Relaxed structures from a DFT study of Ni on Ti's site in SrTiO3 (Pm-3m)

They can include metastable forms and reference structures, such as a clean host or a free molecule. Learned potentials proposed many of the starting structures, and made any amorphous part.

A periodic cell (1 Ni, 78 O, 26 Sr and 25 Ti atoms, charge -2, atomic moments summing to 2 μB), relaxed in r2SCAN:
130
Lattice="11.72 3.9067 0 0 11.72 -3.9067 3.9067 0 11.72" pbc="T T T"
O 1.952 7.789 -1.964
O 3.918 9.739 -1.957
O 7.815 9.746 -1.951
Ti 1.948 9.804 -1.955
Ti 5.857 9.76 -1.953
O 1.953 11.655 -1.959
O 5.878 11.701 -1.957
O 11.717 13.648 -1.953
O 7.834 13.658 -1.954
Ti 9.754 13.671 -1.952
Ti 9.767 9.76 -1.947
O 9.766 11.708 -1.945
O 1.957 1.95 -0.062
Sr 0.029 0.029 0.031
Sr 3.875 3.874 0.031
Sr 7.815 3.904 0.012
O 1.948 5.87 -0.007
O 5.85 5.855 -0.003
O 9.743 5.857 -0.002
Sr 3.895 7.808 0
Sr 7.817 7.804 0.005
Sr 11.749 7.779 0.03
O 1.957 9.751 0.007
O 5.859 9.761 -0.005
O 9.765 9.767 0.005
Sr 3.875 11.748 -0.03
Sr 7.807 11.724 -0.004
Sr 11.73 11.72 0.001
O 9.775 13.673 0.003
O 5.875 3.912 1.949
Ti 9.805 5.859 1.949
O 5.859 7.82 1.945
Ti 5.858 9.768 1.948
O 5.86 11.721 1.942
Ni 1.952 1.95 1.953
O 3.967 1.948 1.953
Ti 5.819 1.949 1.958
O 9.749 3.897 1.958
O 1.95 3.965 1.959
Ti 1.956 5.817 1.955
O 3.908 5.88 1.953
Ti 5.871 5.857 1.952
O 7.79 5.87 1.953
O 11.656 5.859 1.954
O 1.954 7.833 1.965
O 9.746 7.828 1.958
Ti 1.955 9.753 1.953
O 3.909 9.775 1.952
O 7.809 9.782 1.952
Ti 9.768 9.768 1.954
O 11.707 9.79 1.957
O 9.761 11.728 1.954
Ti 9.771 13.677 1.952
O 11.722 13.681 1.954
O 13.672 15.622 1.977
O 5.881 1.951 3.909
Sr 3.876 3.873 3.876
Sr 7.809 3.904 3.895
Sr 11.749 3.934 3.875
O 5.848 5.858 3.904
O 9.742 5.862 3.919
Sr 3.901 7.805 3.9
Sr 7.812 7.807 3.896
Sr 11.749 7.779 3.876
O 5.86 9.761 3.896
O 9.763 9.769 3.909
O 13.669 9.784 3.924
Sr 3.906 11.73 3.904
Sr 7.809 11.729 3.907
Sr 11.73 11.717 3.903
O 9.784 13.673 3.903
O 13.679 13.67 3.916
O 1.947 1.952 3.968
O 5.857 3.908 5.849
Ti 13.67 5.853 5.819
O 5.857 7.808 5.84
O 5.863 11.705 5.835
O 3.912 1.955 5.873
Ti 5.859 1.953 5.872
O 7.821 1.959 5.86
O 9.763 3.909 5.861
O 3.901 5.859 5.864
Ti 5.852 5.856 5.856
O 7.802 5.858 5.864
Ti 9.761 5.858 5.858
O 11.702 5.862 5.881
O 9.759 7.813 5.862
O 13.668 7.824 5.885
O 3.91 9.763 5.857
Ti 5.859 9.766 5.857
O 7.814 9.762 5.855
Ti 9.766 9.764 5.86
O 11.717 9.766 5.865
Ti 13.672 9.762 5.864
O 9.771 11.716 5.858
O 13.673 11.721 5.879
Ti 9.77 13.671 5.862
O 11.729 13.671 5.857
Ti 13.679 13.672 5.864
O 5.869 1.951 7.791
Sr 3.905 3.892 7.816
Sr 7.806 3.899 7.818
Sr 11.726 3.909 7.808
O 5.853 5.859 7.804
O 9.747 5.856 7.817
O 13.662 5.857 7.836
Sr 3.91 7.816 7.82
Sr 7.802 7.811 7.817
Sr 11.722 7.799 7.813
O 5.863 9.743 7.797
O 9.768 9.759 7.812
O 13.671 9.768 7.824
Sr 7.782 11.748 7.844
Sr 11.719 11.722 7.824
O 9.788 13.667 7.801
O 13.683 13.671 7.817
O 7.829 1.947 9.746
O 5.859 3.907 9.742
O 3.899 1.947 9.753
Ti 5.861 1.955 9.807
O 9.768 3.9 9.766
O 13.674 3.901 9.778
O 7.809 5.847 9.767
O 11.71 5.849 9.766
Ti 5.857 5.869 9.768
Ti 9.76 5.851 9.769
Ti 13.672 5.856 9.754
O 9.77 7.8 9.766
O 13.67 7.808 9.778
O 15.622 9.754 9.769

A periodic cell (1 Ni, 36 O, 12 Sr and 11 Ti atoms, charge -1, atomic moments summing to 1 μB), relaxed in r2SCAN:
60
Lattice="3.9067 7.8133 3.9067 3.9067 3.9067 -7.8133 -3.9067 7.8133 -3.9067" pbc="T T T"
O -0.013 9.848 -9.684
Sr 0.022 11.73 -7.856
O 1.869 13.592 -7.877
O 2.039 9.809 -7.82
O 3.93 5.727 -5.95
O 0.001 9.624 -5.95
O 3.899 13.537 -5.973
O 2.057 15.621 -5.974
Ti 2 5.852 -5.873
O 2.087 7.8 -5.949
Ti 1.962 9.757 -5.883
Ti 1.948 13.659 -5.915
O 0.012 5.96 -5.79
O 5.736 7.877 -5.793
Ti -1.949 9.761 -5.842
O 3.898 9.916 -5.794
O 1.805 11.717 -5.813
O 5.732 15.592 -5.79
O 2.045 13.759 -3.951
O 2.038 5.93 -3.918
Sr -3.875 7.82 -3.907
Sr -0.023 7.825 -3.907
Sr 3.929 7.781 -3.943
O 1.869 9.675 -3.932
O -1.869 9.827 -3.88
O 5.953 9.88 -3.912
Sr -0.023 11.69 -3.902
Sr 3.915 11.714 -3.921
O 5.777 13.568 -3.915
Sr 3.914 15.619 -3.93
O 0.009 5.689 -2.056
O -1.829 7.728 -2.057
O 3.895 9.644 -2.06
O 2.064 11.71 -2.085
O 0.013 13.571 -2.072
O 2.102 3.888 -2.038
Ti 1.943 5.849 -1.968
Ti -1.959 5.869 -1.982
Ni -1.953 9.756 -1.972
Ti 1.906 9.755 -1.978
Ti 5.847 9.756 -1.961
Ti 1.966 13.663 -1.983
O 0.008 2.068 -1.878
O 3.906 5.981 -1.9
O 1.82 7.804 -1.902
O -0.023 9.878 -1.901
O 5.749 11.708 -1.859
O 1.851 15.61 -1.876
Sr 0.03 3.879 0.009
O 1.868 5.795 -0.031
Sr -0.03 7.82 -0.047
Sr 3.898 7.8 -0.014
O 5.769 9.659 0.007
O 2.037 9.85 -0.029
Sr -0.033 11.692 -0.038
Sr 3.897 11.706 -0.024
O 1.86 13.538 -0.032
O 2.081 7.826 1.846
Ti 1.959 5.829 1.944
Ti 1.952 9.756 1.934

A periodic cell (1 Ni, 36 O, 12 Sr and 11 Ti atoms), relaxed in HSE06:
60
Lattice="3.9067 7.8133 3.9067 3.9067 3.9067 -7.8133 -3.9067 7.8133 -3.9067" pbc="T T T"
O 1.94 11.78 -9.751
O 0.014 9.749 -9.719
Sr 0.038 11.762 -7.865
O 1.931 13.692 -7.861
O 2 9.769 -7.81
O 1.995 3.905 -5.861
Ti 1.94 5.868 -5.87
O 3.975 5.883 -5.887
O -1.91 7.812 -5.86
O 1.946 7.812 -5.851
Ti -1.961 9.775 -5.883
O 0.012 9.8 -5.885
Ti 1.942 9.767 -5.868
O 2.004 11.727 -5.875
Ti 1.94 13.664 -5.859
O 3.923 13.714 -5.892
O 0.032 5.827 -5.825
O 3.921 9.732 -5.812
O 5.835 11.706 -5.848
O 0.014 13.647 -5.828
O 1.931 15.634 -5.849
Sr 3.944 7.773 -3.957
O 1.921 1.959 -3.879
O 2.005 5.851 -3.898
Sr -3.864 7.864 -3.868
Sr -0.047 7.854 -3.875
O 1.92 9.783 -3.901
O 5.907 9.752 -3.894
Sr -0.048 11.679 -3.872
Sr 3.9 11.722 -3.913
O 2.002 13.673 -3.919
O 5.842 13.682 -3.901
Sr 3.896 15.628 -3.913
O -1.914 9.755 -3.844
O -1.907 3.927 -1.954
Ti -1.954 5.851 -1.953
O 0.011 5.904 -1.99
Ti 1.943 5.858 -1.973
O 1.983 7.823 -1.95
Ni -1.95 9.769 -1.954
Ti 1.954 9.758 -1.971
O 3.9 9.805 -1.984
Ti 5.867 9.767 -1.987
O -1.923 11.666 -1.961
O 0.012 13.696 -1.988
O 0.008 1.92 -1.913
O 1.925 3.907 -1.927
O -0.045 9.751 -1.92
O 1.934 11.726 -1.94
Ti 1.928 13.673 -1.946
Sr 0.039 3.865 0.036
O 1.927 5.867 0.012
Sr 3.905 7.814 -0.011
Sr -0.043 7.851 -0.046
O 1.99 9.764 0.007
Sr -0.042 11.68 -0.046
Sr 3.903 11.721 -0.013
O 1.929 13.692 0.004
Ti 1.935 5.873 1.929
Ti 1.944 9.768 1.941

A periodic cell (1 Ni, 36 O, 12 Sr and 11 Ti atoms, charge -1, net moment 1 μB), relaxed in HSE06:
60
Lattice="3.9067 7.8133 3.9067 3.9067 3.9067 -7.8133 -3.9067 7.8133 -3.9067" pbc="T T T"
Sr 0.027 11.734 -11.691
O 1.962 5.852 -7.802
Sr 3.933 7.794 -7.785
O 1.961 9.733 -7.798
Sr 0.028 11.735 -7.848
O 1.946 13.674 -7.824
O 3.945 5.845 -5.862
O 0.017 5.853 -5.856
Ti 1.982 5.86 -5.855
O 5.848 7.918 -5.859
O 0.004 9.749 -5.864
Ti 1.952 9.765 -5.863
Ti 5.859 9.755 -5.856
O 1.924 11.726 -5.868
Ti 1.946 13.669 -5.895
O 3.896 13.671 -5.864
Ti 5.858 13.673 -5.861
O 1.936 15.633 -5.875
O 5.858 15.595 -5.852
O 3.896 17.547 -5.851
O 1.967 3.906 -5.834
O -1.936 7.809 -5.846
O 1.983 7.806 -5.846
Ti -1.949 9.766 -5.826
O 3.889 9.814 -5.848
O 1.974 5.86 -3.905
Sr -0.037 7.828 -3.878
Sr 3.94 7.793 -3.937
O -1.947 9.765 -3.896
O 1.932 9.768 -3.908
O 5.86 9.81 -3.895
Sr -0.031 11.7 -3.873
Sr 3.911 11.719 -3.907
O 1.962 13.687 -3.912
Sr 3.905 15.625 -3.913
O 0.017 5.813 -1.965
Ti -1.956 5.871 -1.958
Ti 1.951 5.856 -1.952
O -1.942 7.708 -1.955
O 1.923 7.823 -1.967
Ni -1.954 9.766 -1.954
O -0.039 9.78 -1.952
Ti 1.922 9.762 -1.96
O 3.889 9.774 -1.957
O 1.939 11.723 -1.98
O 0.01 13.706 -1.963
Ti 1.955 13.671 -1.962
O 0.011 1.955 -1.95
O 1.982 3.902 -1.945
O 3.903 5.879 -1.95
Ti 5.855 9.764 -1.946
O 1.945 5.894 -0.015
Sr -0.029 7.829 -0.028
Sr 3.905 7.811 0.006
O 1.944 9.774 -0.012
O 5.85 9.754 0.005
Sr -0.03 11.703 -0.03
Sr 3.899 11.717 -0.001
O 1.953 13.63 -0.012
O 1.956 7.845 1.945

A periodic cell (1 Ni, 36 O, 12 Sr and 11 Ti atoms, charge -2, net moment 2 μB), relaxed in HSE06:
60
Lattice="3.9067 7.8133 3.9067 3.9067 3.9067 -7.8133 -3.9067 7.8133 -3.9067" pbc="T T T"
O -0.006 9.864 -9.679
Sr 0.014 11.719 -7.855
O 2.062 9.831 -7.821
O 1.843 13.565 -7.755
O 3.827 5.722 -5.976
O 2.069 7.813 -5.961
O 0.007 9.634 -6.003
O 3.908 13.531 -5.974
O 2.079 15.616 -5.958
Ti 2.003 5.845 -5.876
Ti 1.958 9.758 -5.888
Ti 1.94 13.655 -5.93
O -0.019 5.99 -5.763
O 5.736 7.886 -5.782
Ti -1.945 9.767 -5.827
O 3.898 9.905 -5.787
O 1.815 11.701 -5.763
O 5.732 15.593 -5.791
O -1.843 9.853 -4.003
O 2.039 5.949 -3.915
Sr -3.887 7.811 -3.916
Sr -0.015 7.824 -3.913
Sr 3.919 7.783 -3.938
O 1.868 9.655 -3.935
O 5.97 9.873 -3.924
Sr -0.017 11.701 -3.902
Sr 3.914 11.71 -3.929
O 5.74 13.578 -3.924
O 2.061 13.749 -3.906
Sr 3.909 15.612 -3.937
O 2.093 3.904 -2.088
O 0.011 5.7 -2.063
O -1.829 7.718 -2.067
O 3.926 9.614 -2.087
O 2.103 11.708 -2.071
O 0.007 13.553 -2.078
Ti 1.946 5.85 -1.963
Ti -1.963 5.886 -1.992
Ni -1.953 9.755 -1.972
Ti 1.904 9.763 -1.974
Ti 1.985 13.67 -1.997
O 0 2.075 -1.876
O 1.838 7.791 -1.89
Ti 5.83 9.752 -1.948
O 0.08 9.882 -1.876
O 5.709 11.71 -1.873
O 1.829 15.615 -1.893
O 3.901 5.971 -1.847
Sr 0.016 3.881 0.007
O 1.845 5.774 -0.03
Sr -0.017 7.819 -0.044
Sr 3.902 7.807 -0.005
O 5.753 9.669 -0.039
O 2.076 9.841 -0.02
Sr -0.021 11.7 -0.029
Sr 3.897 11.709 -0.014
O 1.843 13.543 -0.022
O 2.082 7.825 1.849
Ti 1.95 9.755 1.934
Ti 1.963 5.811 1.953

A periodic cell (1 Ni, 36 O, 12 Sr and 11 Ti atoms, charge -4, net moment 4 μB), relaxed in HSE06:
60
Lattice="3.9067 7.8133 3.9067 3.9067 3.9067 -7.8133 -3.9067 7.8133 -3.9067" pbc="T T T"
Ti 1.944 9.779 -9.774
Ni 1.938 13.676 -9.765
O 1.954 7.808 -9.633
O -0.018 9.744 -9.589
Sr 0.02 11.724 -7.869
Sr 3.924 7.772 -7.794
O 2.094 9.896 -7.815
Sr 3.868 11.749 -7.847
Sr 3.861 15.592 -7.839
O 1.773 13.527 -7.738
O 3.822 5.87 -6.021
O 1.939 7.821 -6.003
O -0.01 9.773 -6.041
O 3.892 13.684 -5.99
O 1.935 15.632 -6.007
Ti 1.975 5.862 -5.866
Ti 1.943 9.756 -5.858
Ti 1.927 13.651 -5.886
Ti -1.945 9.772 -5.834
O 1.933 3.903 -5.718
O -0.028 5.874 -5.672
O -1.95 7.818 -5.726
O 5.872 7.905 -5.708
O 3.896 9.777 -5.689
O 1.948 11.721 -5.712
O -0.023 13.664 -5.654
Sr 3.953 7.777 -3.962
O -1.814 9.915 -3.978
O 2.083 5.995 -3.889
Sr -3.879 7.832 -3.888
Sr -0.05 7.833 -3.875
O 1.783 9.637 -3.917
O 5.991 9.94 -3.904
Sr -0.031 11.693 -3.867
Sr 3.908 11.7 -3.917
O 5.65 13.545 -3.91
O 2.091 13.821 -3.884
Sr 3.915 15.618 -3.928
O 1.953 3.908 -2.116
O -0.02 5.846 -2.098
O -1.972 7.735 -2.113
O 3.899 9.765 -2.106
O 1.965 11.732 -2.106
O -0.017 13.704 -2.104
Ti 1.955 5.858 -1.97
Ti 1.909 9.746 -1.97
Ti 1.966 13.662 -1.971
Ti 5.834 9.757 -1.942
O -0.024 1.949 -1.785
O 1.954 7.808 -1.826
O 0.06 9.772 -1.778
O 1.761 5.743 0.012
Sr 3.89 7.805 0.007
O 5.669 9.632 -0.012
O 2.098 9.906 0.018
Sr 3.904 11.716 -0.007
O 1.759 13.516 0.006
O 1.939 7.834 1.801
Ti 1.945 5.843 1.946
Ti 1.945 9.761 1.945

A periodic cell (1 Ni, 36 O, 12 Sr and 11 Ti atoms, charge -4, net moment 4 μB), relaxed in HSE06:
60
Lattice="3.9067 7.8133 3.9067 3.9067 3.9067 -7.8133 -3.9067 7.8133 -3.9067" pbc="T T T"
Ni 1.945 13.676 -9.77
O -0.008 9.902 -9.603
O 2.168 9.785 -7.884
Sr 0.031 11.738 -7.846
Sr 3.886 15.617 -7.81
O 1.757 13.649 -7.739
O 0.059 9.622 -6.066
O 3.819 5.678 -6.024
O 3.892 13.538 -6.021
Ti 1.988 5.888 -5.868
O 2.123 7.753 -5.918
Ti 1.942 9.747 -5.868
Ti 5.854 9.741 -5.856
Ti 1.946 13.647 -5.9
O 2.114 15.646 -5.893
O 5.697 7.899 -5.805
Ti -1.942 9.776 -5.833
O 1.8 11.781 -5.793
O 5.682 15.604 -5.832
O -0.004 5.991 -5.663
O 3.92 9.931 -5.699
O -1.783 9.83 -3.966
O 2.134 5.918 -3.885
Sr -3.865 7.814 -3.892
Sr 3.938 7.797 -3.916
Sr -0.041 7.85 -3.887
O 1.802 9.714 -3.858
O 6.031 9.838 -3.908
Sr -0.015 11.684 -3.89
Sr 3.893 11.723 -3.899
O 5.647 13.608 -3.911
O 2.131 13.725 -3.875
Sr 3.897 15.621 -3.937
O 0.006 5.705 -2.156
O 3.935 9.602 -2.111
O -0.01 13.525 -2.13
O 2.123 3.982 -2.01
Ti 1.966 5.836 -1.968
O -1.815 7.734 -2.028
Ti 1.896 9.758 -1.971
O 2.125 11.713 -1.996
Ti 1.965 13.695 -1.96
Ti -1.927 5.886 -1.936
O 1.798 7.809 -1.89
Ti 5.841 9.775 -1.936
O 5.688 11.697 -1.892
O 1.806 15.568 -1.903
O -0.067 2.1 -1.781
O 3.897 6.048 -1.754
O 0.072 9.916 -1.776
Sr 0.052 3.882 0.039
O 1.767 5.829 -0.007
Sr -0.005 7.833 -0.019
Sr 3.889 7.829 0.015
O 5.683 9.719 -0.02
O 2.133 9.803 0.01
Sr 3.877 11.713 -0.034
O 1.77 13.586 -0.012
O 2.084 7.821 1.896
Ti 1.978 9.775 1.962

A periodic cell (1 Ni, 36 O, 12 Sr and 11 Ti atoms, charge -4, net moment 2 μB), relaxed in DD-RSH-CAM:
60
Lattice="3.9067 7.8133 3.9067 3.9067 3.9067 -7.8133 -3.9067 7.8133 -3.9067" pbc="T T T"
Ti 1.944 9.774 -9.771
Ni 1.94 13.681 -9.764
O 1.953 7.802 -9.651
O -0.017 9.745 -9.603
Sr 0.021 11.729 -7.872
O 2.078 9.879 -7.82
Sr 3.869 11.749 -7.846
Sr 3.864 15.591 -7.842
O 1.782 13.546 -7.724
O 3.809 5.859 -6.008
O 1.94 7.819 -5.984
O -0.01 9.773 -6.027
O 3.893 13.683 -5.973
O 1.936 15.633 -5.989
Ti 1.968 5.866 -5.867
Ti 1.945 9.758 -5.856
Ti 1.927 13.649 -5.879
Ti -1.943 9.774 -5.841
O 1.927 3.899 -5.737
O -0.033 5.87 -5.689
O -1.949 7.817 -5.744
O 5.863 7.918 -5.727
O 3.896 9.781 -5.701
O 1.949 11.723 -5.728
O -0.025 13.666 -5.665
Sr 3.953 7.774 -3.963
O -1.826 9.898 -3.992
O 2.061 5.977 -3.889
Sr -3.877 7.833 -3.888
Sr -0.043 7.834 -3.876
O 1.795 9.657 -3.915
O 5.977 9.925 -3.904
Sr -0.032 11.691 -3.871
Sr 3.911 11.705 -3.918
O 5.66 13.562 -3.913
O 2.076 13.805 -3.88
Sr 3.915 15.619 -3.93
O 1.953 3.906 -2.101
O -0.021 5.842 -2.079
O -1.965 7.721 -2.099
O 3.902 9.763 -2.09
O 1.965 11.733 -2.087
O -0.02 13.707 -2.088
Ti 1.955 5.86 -1.97
Ti 1.915 9.746 -1.974
Ti 1.964 13.663 -1.969
Ti 5.836 9.76 -1.945
O -0.024 1.949 -1.798
O 1.956 7.805 -1.843
O 0.071 9.766 -1.785
Sr 0.019 3.865 0.019
O 1.772 5.761 0.016
Sr 3.894 7.809 0.002
O 5.684 9.647 -0.013
O 2.088 9.891 0.021
Sr 3.904 11.716 -0.005
O 1.774 13.527 0.005
O 1.938 7.834 1.817
Ti 1.946 5.851 1.947
Ti 1.947 9.764 1.943

A periodic cell (1 Ni, 36 O, 12 Sr and 11 Ti atoms, charge -4, net moment 4 μB), relaxed in DD-RSH-CAM:
60
Lattice="3.9067 7.8133 3.9067 3.9067 3.9067 -7.8133 -3.9067 7.8133 -3.9067" pbc="T T T"
O -0.023 9.908 -9.628
O 2.115 9.788 -7.888
Sr 0.033 11.733 -7.851
Sr 3.918 7.795 -7.794
Sr 3.871 11.756 -7.843
Sr 3.881 15.629 -7.81
O 1.789 13.645 -7.728
O 3.819 5.682 -6.025
O -0.006 9.585 -6.032
O 3.924 13.523 -6.003
Ti 2.004 5.873 -5.857
O 2.109 7.737 -5.917
Ti 5.844 9.743 -5.868
Ti 1.954 9.761 -5.861
Ti 1.911 13.654 -5.887
Ti 5.852 13.675 -5.867
O 2.129 15.653 -5.903
O 5.696 7.913 -5.806
Ti -1.923 9.787 -5.824
O 1.797 11.785 -5.781
O 5.681 15.586 -5.826
O -0.021 6.006 -5.682
O 3.919 9.939 -5.709
O -1.785 9.809 -3.995
O 2.121 5.895 -3.915
Sr -3.873 7.809 -3.902
Sr -0.023 7.826 -3.877
Sr 3.931 7.795 -3.914
O 6.012 9.841 -3.907
Sr -0.01 11.699 -3.884
Sr 3.899 11.73 -3.896
O 5.682 13.604 -3.916
O 2.14 13.742 -3.871
Sr 3.911 15.613 -3.935
O 1.798 9.73 -3.838
O -0.07 5.667 -2.15
O 3.937 9.622 -2.103
O -0.002 13.544 -2.123
O 2.125 3.831 -2.038
Ti 1.954 5.857 -1.954
O -1.811 7.731 -2.029
Ti 1.899 9.749 -1.967
Ni -1.955 9.774 -1.954
O 2.127 11.746 -1.993
Ti 1.974 13.674 -1.958
Ti -1.921 5.886 -1.948
O 1.793 7.879 -1.874
Ti 5.85 9.763 -1.941
O 5.688 11.703 -1.897
O 1.798 15.611 -1.911
O -0.013 2.086 -1.802
O 0.08 9.954 -1.772
O 3.973 6.047 -1.75
O 1.774 5.82 0.014
Sr 3.902 7.835 0.023
O 5.703 9.698 -0.022
O 2.134 9.823 0.023
Sr 3.906 11.7 -0.018
O 1.76 13.606 -0.026
O 2.102 7.829 1.9

A periodic cell (1 Ni, 36 O, 12 Sr and 11 Ti atoms, charge -1, net moment 3 μB), relaxed in DD-RSH-CAM:
60
Lattice="3.9067 7.8133 3.9067 3.9067 3.9067 -7.8133 -3.9067 7.8133 -3.9067" pbc="T T T"
O -0.004 9.766 -9.757
Sr 3.916 3.927 -7.8
Sr 3.917 7.789 -7.798
O 1.964 9.761 -7.808
Sr 0.01 11.74 -7.834
O 1.943 13.664 -7.78
O 3.882 5.849 -5.863
O 0.003 5.87 -5.853
Ti 1.975 5.861 -5.853
O 1.966 7.816 -5.863
O 5.847 7.857 -5.856
Ti 5.862 9.739 -5.855
O 0.006 9.753 -5.875
Ti 1.959 9.766 -5.87
O 3.902 9.79 -5.851
Ti 1.945 13.667 -5.886
O 3.904 13.663 -5.86
O 1.957 15.63 -5.864
O 5.85 15.613 -5.853
Ti -1.948 9.769 -5.835
O 1.935 11.719 -5.85
O 1.958 5.866 -3.901
Sr -0.019 7.834 -3.893
Sr 3.923 7.79 -3.922
O -1.944 9.776 -3.941
O 1.948 9.76 -3.913
O 5.865 9.784 -3.904
Sr -0.013 11.697 -3.887
Sr 3.911 11.719 -3.907
O 1.962 13.681 -3.901
O 5.852 13.665 -3.905
Sr 3.904 15.625 -3.913
O 0.002 1.963 -1.954
O 1.971 3.909 -1.964
O 0.005 5.836 -1.963
Ti -1.958 5.887 -1.96
O -1.941 7.769 -1.958
O 1.94 7.812 -1.951
Ni -1.954 9.766 -1.954
O 0.024 9.777 -1.951
Ti 1.929 9.761 -1.962
O 3.903 9.757 -1.961
O 1.965 11.724 -1.966
O 0.004 13.673 -1.964
Ti 1.959 13.673 -1.963
Ti 1.944 5.856 -1.944
O 3.9 5.874 -1.938
Ti 5.852 9.763 -1.945
O 5.848 11.716 -1.941
O 1.949 15.624 -1.95
O 1.942 5.865 -0.005
Sr -0.013 7.835 -0.016
Sr 3.906 7.812 0.006
O 1.96 9.774 -0.002
O 5.851 9.759 -0.005
Sr -0.012 11.697 -0.014
Sr 3.899 11.718 0
O 1.947 13.656 -0.003
O 1.963 7.826 1.946
Ti 1.952 9.766 1.953

A periodic cell (36 O, 12 Sr and 12 Ti atoms), relaxed in DD-RSH-CAM:
60
Lattice="3.9067 7.8133 3.9067 3.9067 3.9067 -7.8133 -3.9067 7.8133 -3.9067" pbc="T T T"
O 0.021 9.77 -9.747
O 1.97 11.723 -9.742
O 1.96 5.872 -7.794
O -1.946 9.779 -7.788
O 1.973 9.762 -7.792
Sr -0.034 11.719 -7.85
O 1.961 13.685 -7.79
Ti 1.908 5.856 -5.903
O 3.932 5.866 -5.852
Ti -1.998 9.761 -5.904
O 0.021 9.772 -5.852
Ti 1.909 9.762 -5.899
O 1.97 11.726 -5.85
Ti 1.914 13.669 -5.904
O 3.924 13.679 -5.853
O 1.973 3.913 -5.849
O 0.025 5.865 -5.841
O -1.935 7.821 -5.848
O 1.97 7.819 -5.836
O 3.929 9.772 -5.841
O 5.874 11.728 -5.838
O 0.018 13.678 -5.839
O 1.968 15.634 -5.836
O -1.945 5.87 -3.885
O 1.972 5.857 -3.885
Sr -0.037 7.812 -3.94
Sr 3.87 7.81 -3.939
O -1.935 9.765 -3.881
O 1.963 9.779 -3.888
O 5.88 9.767 -3.883
Sr -0.034 11.717 -3.942
Sr 3.869 11.716 -3.941
O 1.972 13.673 -3.884
Sr 3.871 15.626 -3.944
Ti -1.995 5.861 -1.994
Ti 1.914 5.853 -1.997
Ti -1.997 9.766 -1.997
Ti 1.909 9.761 -1.992
Ti 5.817 9.762 -1.998
Ti 1.908 13.668 -1.996
O 0.019 1.958 -1.935
O -1.938 3.909 -1.945
O 1.97 3.913 -1.928
O 0.021 5.864 -1.945
O 1.97 7.82 -1.944
O 0.022 9.771 -1.935
O 3.929 9.774 -1.946
O -1.934 11.727 -1.942
O 1.969 11.727 -1.931
O 0.023 13.682 -1.944
Sr -0.039 3.906 -0.038
O 1.961 5.873 0.023
Sr -0.035 7.811 -0.034
Sr 3.872 7.809 -0.037
O 1.971 9.764 0.017
Sr -0.033 11.718 -0.032
Sr 3.868 11.719 -0.034
Ti 1.908 5.855 1.909
Ti 1.913 9.763 1.913
Sr 3.87 7.812 3.871

A periodic cell (1 Ni, 36 O, 12 Sr and 11 Ti atoms), relaxed in HSE06:
60
Lattice="3.9067 7.8133 3.9067 3.9067 3.9067 -7.8133 -3.9067 7.8133 -3.9067" pbc="T T T"
O 1.981 7.842 -9.736
O 0.025 9.779 -9.742
O 1.975 15.587 -9.74
Sr 0.027 11.762 -7.902
O 1.983 5.852 -7.784
O -1.945 9.758 -7.775
O 1.977 9.806 -7.79
O 1.972 13.679 -7.826
Ti 1.911 5.863 -5.894
O 1.977 7.825 -5.85
Ti -1.986 9.764 -5.921
Ti 1.909 9.763 -5.911
Ti 1.908 13.664 -5.901
O 1.976 3.902 -5.827
O 0.055 5.855 -5.847
O 3.997 5.866 -5.839
O -1.917 7.819 -5.813
O 0.026 9.779 -5.842
O 3.935 9.76 -5.837
O 1.993 11.736 -5.836
O 0.03 13.679 -5.848
O 3.945 13.687 -5.843
O 1.978 15.635 -5.847
Sr 3.923 7.767 -3.985
O -1.93 5.859 -3.878
O 1.988 5.867 -3.879
Sr -0.065 7.846 -3.888
Sr -3.867 7.875 -3.866
O 1.958 9.765 -3.879
O 5.882 9.764 -3.883
Sr -0.063 11.678 -3.904
Sr 3.874 11.72 -3.938
O 1.977 13.692 -3.89
Sr 3.879 15.615 -3.936
O -1.935 9.797 -3.83
Ti -1.975 5.816 -1.988
Ti 1.915 5.849 -1.995
O -1.933 7.893 -1.956
Ni -1.946 9.773 -1.955
Ti 1.932 9.75 -2.011
Ti 5.843 9.765 -2.026
Ti 1.895 13.667 -1.983
O 0.025 1.95 -1.93
O 1.96 3.914 -1.918
O 0.027 5.885 -1.939
O 1.967 7.824 -1.911
O -0.025 9.781 -1.936
O 3.91 9.774 -1.937
O 1.971 11.726 -1.934
O 0.033 13.671 -1.937
Sr -0.064 7.841 -0.076
Sr -0.055 11.685 -0.066
Sr 0.031 3.837 0.031
O 1.976 5.86 0.027
Sr 3.886 7.811 -0.04
O 1.967 9.783 0.037
Sr 3.887 11.714 -0.041
Ti 1.907 5.862 1.902
Ti 1.918 9.74 1.911
O 1.973 7.799 1.97

A periodic cell (1 Ni, 36 O, 12 Sr and 11 Ti atoms, charge -1, net moment 1 μB), relaxed in HSE06:
60
Lattice="3.9067 7.8133 3.9067 3.9067 3.9067 -7.8133 -3.9067 7.8133 -3.9067" pbc="T T T"
Sr 0.011 11.731 -11.706
Sr 3.919 7.796 -7.798
O 1.961 9.76 -7.808
Sr 0.012 11.732 -7.835
O 1.946 13.669 -7.785
O 0.002 5.869 -5.853
Ti 1.979 5.861 -5.856
O 3.885 5.85 -5.865
O 1.96 7.816 -5.859
O 5.854 7.854 -5.853
Ti 5.861 9.739 -5.853
O 0.004 9.76 -5.873
Ti 1.954 9.765 -5.865
O 3.902 9.787 -5.855
Ti 1.948 13.667 -5.893
O 3.904 13.665 -5.862
Ti 5.858 13.673 -5.861
O 1.955 15.628 -5.859
O 5.851 15.615 -5.854
O 3.9 17.577 -5.854
Ti -1.952 9.768 -5.828
O 1.938 11.717 -5.849
O 1.957 5.868 -3.903
Sr -0.022 7.825 -3.893
Sr 3.926 7.798 -3.922
O -1.947 9.771 -3.935
O 1.949 9.759 -3.91
O 5.865 9.784 -3.902
Sr -0.015 11.705 -3.886
Sr 3.911 11.718 -3.906
O 1.961 13.677 -3.904
O 5.853 13.668 -3.905
Sr 3.905 15.625 -3.912
O 0.003 1.962 -1.952
O 1.968 3.91 -1.964
O 0.005 5.839 -1.958
Ti -1.958 5.886 -1.962
O -1.948 7.772 -1.961
O 1.946 7.811 -1.954
Ni -1.955 9.766 -1.954
Ti 1.925 9.761 -1.959
O 3.904 9.758 -1.96
O 1.966 11.721 -1.964
O 0.006 13.676 -1.96
Ti 1.962 13.671 -1.97
O 1.952 15.626 -1.955
Ti 1.949 5.857 -1.949
O 3.902 5.868 -1.94
O 0.021 9.776 -1.949
Ti 5.848 9.763 -1.938
O 5.847 11.72 -1.943
O 1.945 5.867 -0.006
Sr -0.015 7.827 -0.017
Sr 3.905 7.812 0.005
O 1.959 9.772 -0.002
O 5.853 9.764 -0.003
Sr -0.014 11.707 -0.015
Sr 3.899 11.719 -0.002
O 1.948 13.656 -0.005
O 1.962 7.825 1.948
